Orthorhombic Hg4SSe2Te from first principles

This crystal was derived from Zn4SSe2Te (Amm2; itself made from Zn2SSe by substitution) by replacing Zn by Hg.

LDA: plane-wave DFT (VASP), gave the structure
PET-OMAD-S: machine-learned potential, relaxed for itself

Computing times, on virtual CPUs of a shared server
Method | k-points | One run
LDA (VASP) | 6×4×4 | not given
SCAN (GPAW) | 6×4×4 | 8.6 min on 8 CPUs
PET-OMAD-S | n/a | under 1 s on 1 CPU
One run is the wall time to compute the 8-atom cell from scratch, at fixed geometry with those k-points, plus any analysis of its bands, orbitals and charges, which differs between methods.

The formation energy's elemental references include the S8 molecule.

The crystal is orthorhombic (Amm2). Its primitive cell in POSCAR format:
Hg4SSe2Te
1.0
4.3241 0 0
0 4.3336 6.1126
0 -4.3336 6.1126
S Hg Se Te
1 4 2 1
Direct
0.5 0.7496 0.7496
0.5 0.1095 0.6413
0 0.1146 0.1146
0.5 0.6413 0.1095
0 0.6328 0.6328
0 0.2541 0.7461
0 0.7461 0.2541
0.5 0.2519 0.2519

At 0 K, LDA finds no imaginary vibration at the zone centre, though LDA in the program Quantum ESPRESSO finds a vibration that is very soft or unstable.

Property | Method and value
Formation energy (eV/atom) | LDA gives −0.170, PET-OMAD-S gives −0.161
Volume per atom (Å³) | LDA gives 28.64, PET-OMAD-S gives 29.35
Bulk modulus (GPa) | LDA gives 55
Highest TO phonon at Γ (cm⁻¹) | LDA gives 245, PET-OMAD-S gives 232

It has no band gap in LDA. The force field Stillinger-Weber disagrees on the highest TO phonon at Γ, giving 324 cm⁻¹.